Computed properties of Ta2S5 (C2/c)

Ta2S5 was modelled from Ta2O5 (C2/c) by replacing O by S.

Method
The geometry is from r2SCAN (our DFT code, 500 eV cutoff) under symmetry constraints. Values from PBEsol (our DFT code) and the machine-learned potential SevenNet-l3i5+D3(BJ) follow a separate relaxation.

Computing times, on virtual CPUs of a shared Intel Xeon server
Method | k-points | One run
r2SCAN (our DFT code) | 5×5×4 | 2.8 min on 1 CPU
r2SCAN (GPAW) | 5×5×4 | not given
PBEsol (our DFT code) | 5×5×4 | 65 s on 1 CPU
r2SCAN+D3(BJ)-ATM (our DFT code) | 5×5×4 | 73 s on 1 CPU
PBE0-1/3 (VASP) | 3×3×2 | not given
SevenNet-l3i5+D3(BJ) | n/a | under 1 s on 1 CPU
One run is the wall time to compute the 14-atom cell from scratch, at fixed geometry with those k-points, plus any analysis of its bands, orbitals and charges, which differs between methods.

The formation energy's elemental references include the S8 molecule.

Properties
Band gap (eV): r2SCAN gives 0.63, PBEsol gives 0.32
Formation energy (eV/atom): r2SCAN gives −0.945, PBEsol gives −0.795, SevenNet-l3i5+D3(BJ) gives −0.893
Volume per atom (Å³): r2SCAN gives 21.85, PBEsol gives 20.48, SevenNet-l3i5+D3(BJ) gives 20.25
Bulk modulus (GPa): PBEsol gives 46, SevenNet-l3i5+D3(BJ) gives 63
Harmonic-mean electron mass (m_e): r2SCAN gives 0.284
Harmonic-mean hole mass (m_e): r2SCAN gives 0.44, PBEsol gives 0.24

In r2SCAN the gap is indirect; the valence edge is mainly S p; the conduction edge is mainly Ta d. PBE0-1/3 typically makes a semiconductor's gap 1.1 eV too wide. The hybrid PBE0-1/3 in the program VASP disagrees on the band gap, giving 1.97 eV. The hybrid HSE06 in our DFT code has no result, as it relaxes the crystal to another structure.

Stability
At 0 K, PBEsol finds no imaginary vibration at the zone centre.

Structure
The crystal is monoclinic, C2/c (No. 15), with a = 15.170 Å, b = 6.234 Å, c = 6.718 Å, β = 105.6°. Its sites are S 4e (0, 0.093, 1/4), 8f (0.3991, 0.089, 0.029), 8f (0.2023, 0.090, 0.644); Ta 8f (0.1415, 0.286, 0.337). Ta has 5 S at 2.25 to 2.50 Å.